Relaxed structures: Cu2ZrS3

Films of Cu2ZrS3 with (001) faces were cut to different thicknesses. Each has the bulk's composition, and bare surfaces. Indices refer to the conventional cell of the ordered crystal (C2/m). The in-plane lattice was held at the bulk's, and all atoms relaxed.

Cu2ZrS3 (C2/m), relaxed in r2SCAN+rVV10:
{"group": "C2/m", "cell": {"a": 18.331, "b": 3.737, "c": 6.473, "beta": 95.18}, "sites": [["Cu", "4i", 0.0423, 0, 0.1759], ["Cu", "4i", 0.204, 0.5, 0.4572], ["S", "4i", 0.083, 0.5, 0.3517], ["S", "4i", 0.0844, 0, 0.8375], ["S", "4i", 0.242, 0, 0.22], ["Zr", "4i", 0.1487, 0.5, 0.037]]}

The (001) surface of Cu2ZrS3 (C2/m), 6.4 Å film, relaxed in HSE06:
12
Lattice="3.7658 0 0 -1.8829 9.2136 0 0 0 18.7791" pbc="T T F"
Cu 0 4.847 6.801
S 0 7.139 7.14
S 1.883 4.228 7.985
Cu 1.883 7.862 8.229
S 0 1.001 8.3
Zr 0 5.881 9.255
Zr 1.883 2.08 9.524
Cu 0 0.099 10.55
S 1.883 6.961 10.479
S 0 3.733 10.794
S 1.883 0.822 11.639
Cu 1.883 3.114 11.978

The (001) surface of Cu2ZrS3 (C2/m), 6.4 Å film, relaxed in PBEsol:
12
Lattice="3.7038 0 0 -1.8519 9.1218 0 0 0 18.7791" pbc="T T F"
Cu 0 4.865 6.891
S 0 7.114 7.171
S 1.852 4.181 7.963
S 0 0.94 8.26
Cu 1.852 7.764 8.293
Zr 0 5.828 9.308
Zr 1.852 2.053 9.471
Cu 0 0.118 10.486
S 1.852 6.942 10.519
S 0 3.701 10.817
S 1.852 0.768 11.608
Cu 1.852 3.017 11.889

The (001) surface of Cu2ZrS3 (C2/m), 6.4 Å film, relaxed in r2SCAN:
12
Lattice="3.754 0 0 -1.877 9.2135 0 0 0 18.7791" pbc="T T F"
Cu 0 4.902 6.879
S 0 7.171 7.168
S 1.877 4.219 7.948
S 0 0.96 8.271
Cu 1.877 7.851 8.264
Zr 0 5.886 9.308
Zr 1.877 2.075 9.471
Cu 0 0.11 10.516
S 1.877 7.001 10.508
S 0 3.742 10.832
S 1.877 0.79 11.611
Cu 1.877 3.059 11.901

The (001) surface of Cu2ZrS3 (C2/m), 6.4 Å film, relaxed in r2SCAN+rVV10:
12
Lattice="3.7372 0 0 -1.8686 9.166 0 0 0 18.7791" pbc="T T F"
Cu 0 4.885 6.866
S 0 7.147 7.165
S 1.869 4.197 7.944
S 0 0.962 8.265
Cu 1.869 7.815 8.276
Zr 0 5.851 9.299
Zr 1.869 2.069 9.48
Cu 0 0.105 10.504
S 1.869 6.958 10.514
S 0 3.723 10.835
S 1.869 0.773 11.614
Cu 1.869 3.035 11.913

The (001) surface of Cu2ZrS3 (C2/m), 12.8 Å film, relaxed in r2SCAN+rVV10:
24
Lattice="3.7372 0 0 -1.8686 9.166 0 0 0 25.1902" pbc="T T F"
Cu 0 4.858 6.842
S 0 7.138 7.14
S 1.869 4.174 7.932
Cu 1.869 7.824 8.249
S 0 0.984 8.301
Zr 0 5.842 9.254
Zr 1.869 2.072 9.57
Cu 0 0.065 10.493
S 1.869 6.927 10.479
S 0 3.663 10.796
S 1.869 0.696 11.623
Cu 1.869 2.848 12.297
Cu 0 4.449 12.893
S 0 6.601 13.567
S 1.869 3.634 14.394
S 0 0.37 14.712
Cu 1.869 7.232 14.697
Zr 0 5.225 15.62
Zr 1.869 1.455 15.936
S 1.869 6.313 16.889
Cu 1.869 8.639 16.941
S 0 3.123 17.259
S 1.869 0.159 18.05
Cu 1.869 2.439 18.348

The (001) surface of Cu2ZrS3 (C2/m), 19.2 Å film, relaxed in HSE06:
36
Lattice="3.7658 0 0 -1.8829 9.2136 0 0 0 31.6014" pbc="T T F"
Cu 0 4.847 6.567
S 0 7.156 6.905
S 1.883 4.226 7.77
Cu 1.883 7.9 7.992
S 0 1.066 8.151
Zr 0 5.887 9
Zr 1.883 2.117 9.44
S 1.883 6.95 10.229
Cu 0 0.073 10.316
S 0 3.709 10.599
S 1.883 0.725 11.445
Cu 1.883 2.819 12.275
Cu 0 4.558 12.675
S 0 6.647 13.517
S 1.883 3.627 14.371
Cu 1.883 7.309 14.645
S 0 0.455 14.811
Zr 0 5.224 15.49
Zr 1.883 1.484 16.111
S 1.883 6.253 16.79
Cu 1.883 8.613 16.956
S 0 3.081 17.23
S 1.883 0.062 18.085
Cu 1.883 2.15 18.927
Cu 0 3.889 19.326
S 0 5.983 20.156
S 1.883 2.999 21.002
Cu 1.883 6.636 21.286
S 1.883 8.973 21.372
Zr 0 4.591 22.161
Zr 1.883 0.822 22.601
S 1.883 5.642 23.45
Cu 1.883 8.022 23.609
S 0 2.482 23.831
S 0 8.766 24.696
Cu 1.883 1.862 25.034

The (001) surface of Cu2ZrS3 (C2/m), 19.2 Å film, relaxed in PBEsol:
36
Lattice="3.7038 0 0 -1.8519 9.1218 0 0 0 31.6014" pbc="T T F"
Cu 0 4.879 6.887
S 0 7.143 7.167
S 1.852 4.197 7.969
S 0 1.008 8.304
Cu 1.852 7.817 8.283
Zr 0 5.859 9.285
Zr 1.852 2.096 9.58
Cu 0 0.12 10.481
S 1.852 6.952 10.505
S 0 3.68 10.805
S 1.852 0.723 11.632
Cu 1.852 2.881 12.258
Cu 0 4.43 12.914
S 0 6.585 13.555
S 1.852 3.6 14.382
S 0 0.384 14.733
Cu 1.852 7.198 14.703
Zr 0 5.192 15.58
Zr 1.852 1.449 16.022
S 1.852 6.257 16.868
Cu 1.852 8.565 16.898
S 0 3.042 17.22
S 1.852 0.056 18.046
Cu 1.852 2.211 18.687
Cu 0 3.761 19.343
S 0 5.919 19.969
S 1.852 2.962 20.796
Cu 1.852 6.522 21.12
S 1.852 8.811 21.096
Zr 0 4.546 22.021
Zr 1.852 0.783 22.316
S 1.852 5.633 23.297
Cu 1.852 7.946 23.318
S 0 2.444 23.632
S 0 8.62 24.434
Cu 1.852 1.763 24.715

The (001) surface of Cu2ZrS3 (C2/m), 19.2 Å film, relaxed in r2SCAN:
36
Lattice="3.754 0 0 -1.877 9.2135 0 0 0 31.6014" pbc="T T F"
Cu 0 4.929 6.759
S 0 7.219 7.047
S 1.877 4.252 7.844
Cu 1.877 7.919 8.141
S 0 1.045 8.227
Zr 0 5.93 9.165
Zr 1.877 2.14 9.49
Cu 0 0.124 10.411
S 1.877 7.025 10.373
S 0 3.736 10.712
S 1.877 0.758 11.536
Cu 1.877 2.896 12.251
Cu 0 4.51 12.809
S 0 6.644 13.54
S 1.877 3.634 14.365
Cu 1.877 7.287 14.667
S 0 0.404 14.769
Zr 0 5.235 15.552
Zr 1.877 1.473 16.049
S 1.877 6.305 16.832
Cu 1.877 8.635 16.934
S 0 3.074 17.236
S 1.877 0.064 18.062
Cu 1.877 2.199 18.792
Cu 0 3.813 19.35
S 0 5.951 20.065
S 1.877 2.973 20.889
Cu 1.877 6.585 21.191
S 1.877 8.897 21.229
Zr 0 4.569 22.111
Zr 1.877 0.778 22.437
S 1.877 5.663 23.374
Cu 1.877 8.003 23.461
S 0 2.456 23.757
S 0 8.703 24.554
Cu 1.877 1.779 24.842

The (001) surface of Cu2ZrS3 (C2/m), 19.2 Å film, relaxed in r2SCAN+rVV10:
36
Lattice="3.7372 0 0 -1.8686 9.166 0 0 0 31.6014" pbc="T T F"
Cu 0 4.849 6.82
S 0 7.13 7.119
S 1.869 4.165 7.91
Cu 1.869 7.817 8.229
S 0 0.976 8.285
Zr 0 5.833 9.232
Zr 1.869 2.063 9.554
Cu 0 0.057 10.48
S 1.869 6.918 10.458
S 0 3.653 10.773
S 1.869 0.688 11.61
Cu 1.869 2.84 12.283
Cu 0 4.46 12.855
S 0 6.609 13.543
S 1.869 3.615 14.379
S 0 0.399 14.748
Cu 1.869 7.249 14.674
Zr 0 5.213 15.568
Zr 1.869 1.46 16.034
S 1.869 6.275 16.854
Cu 1.869 8.591 16.927
S 0 3.059 17.223
S 1.869 0.065 18.058
Cu 1.869 2.214 18.746
Cu 0 3.834 19.319
S 0 5.986 19.992
S 1.869 3.021 20.829
Cu 1.869 6.617 21.121
S 1.869 8.922 21.144
Zr 0 4.611 22.047
Zr 1.869 0.841 22.369
S 1.869 5.698 23.316
Cu 1.869 8.023 23.372
S 0 2.509 23.692
S 0 8.71 24.482
Cu 1.869 1.825 24.782
